La2CoNiO6 (R-3)

The starting structure is Materials Project mp-1223259.

Method
VASP relaxed the atoms and the lattice in PBE+U, with PBE PAW potentials (O, Co, Ni_pv, La), a 520 eV cutoff, Gaussian smearing of 0.05 eV, U = 3.32 eV on Co d, U = 6.2 eV on Ni d and 5×5×5 k-points along the computed cell's own vectors. r2SCAN was run once at that geometry, with no U, from the same starting spins. The spins are collinear and spin–orbit coupling is left out, so no moment has an orbital part. An atom's moment is the part within a sphere round it, so the atoms' moments needn't add up to the cell's. In a test, such moments on V to Ni lay typically 0.2 to 0.4 μB from measured ordered moments. In a test, a search of spin orders like the one below ended with antiparallel spins for three in four known antiferromagnets, and with parallel ones for seven in eight ferromagnets.

Computing times, on virtual CPUs of a shared Intel Xeon server
Method | k-points | Work | Runs | Total CPU time
PBE+U (VASP) | 5×5×5 | 1 cell of 10 atoms, relaxed | 19 | 30 h
r2SCAN (VASP) | 5×5×5 | 1 cell of 10 atoms, fixed geometry | 1 | 11 min
A total includes any relaxation, mostly from another method's geometry, and further runs for band edges, spin states, other properties or references, whose cells and meshes can differ.

The PBE+U formation energy is against the pure elements, each relaxed by the same method but with no U on Co or Ni. It includes the fitted corrections of Wang et al. (2021) that the Materials Project uses: −0.687 eV for each O, −1.638 eV for each Co and −2.541 eV for each Ni. In a test on known compounds, such values lay typically 0.05 eV per atom from measured enthalpies, and over 0.18 in one case of ten. It doesn't show whether the crystal is stable against other compounds.

Structure
The crystal is trigonal (R-3). Its 10-atom cell in JSON:
{"lattice_angstrom": [[2.7715, 1.6001, 4.388], [-2.7715, 1.6001, 4.388], [0.0, -3.2002, 4.388]], "species": ["O", "O", "O", "O", "O", "O", "Co", "Ni", "La", "La"], "fractional": [[0.6774, 0.8048, 0.2639], [0.2639, 0.6774, 0.8048], [0.8048, 0.2639, 0.6774], [0.7361, 0.3226, 0.1952], [0.1952, 0.7361, 0.3226], [0.3226, 0.1952, 0.7361], [0.5, 0.5, 0.5], [0.0, 0.0, 0.0], [0.2509, 0.2509, 0.2509], [0.7491, 0.7491, 0.7491]]}

Spin moments in μB, in the same order of atoms:
PBE+U: −0.01 −0.01 −0.01 −0.01 −0.01 −0.01 1.33 1.70 0.00 0.00
r2SCAN: 0.03 0.03 0.03 0.03 0.03 0.03 1.26 1.50 0.00 0.00

Results
Property | Method and value
Net spin moment of the 10-atom cell | PBE+U gives 3.00 μB, r2SCAN gives 3.00 μB
Formation energy | PBE+U gives −2.594 eV/atom
Volume | PBE+U gives 11.68 Å³ per atom

In PBE+U the state given has parallel spins, and a gap at the computed k-points. Its spins started with sizes of 0.6 μB on Co and 1 μB on Ni. The crystal was first relaxed from a start with parallel spins, and two other patterns of signs were then tried at that geometry. The first state is the one given. The nearest other had antiparallel spins that cancel, and lay 24 meV per atom of Co or Ni above it. An order that wasn't tried may lie lower. The same was done from high starting moments on Co and Ni, which ended 44 meV per atom higher, with up to 2.5 μB on Co or Ni. The relaxation kept the symmetry of the atoms and their starting spins. Any distortions of under 0.02 Å were then averaged out.